Relaxed structures: PbRuSe4

In PbRuSe4, every Pb atom was replaced by Ge or Sn. Each began in the structure of PbRuSe4, and the atoms and the lattice relaxed within its symmetry.

SnRuSe4 (Cmmm), held on the lattice of PbRuSe4, spin-polarized, relaxed in PBE (VASP):
{"group": "Cmmm", "cell": {"a": 8.887, "b": 8.967, "c": 4.064}, "sites": [["Ru", "2c", 0, 0.5, 0.5], ["Se", "4g", 0.167, 0.5, 0], ["Se", "4j", 0, 0.2072, 0.5], ["Sn", "2a", 0, 0, 0]]}
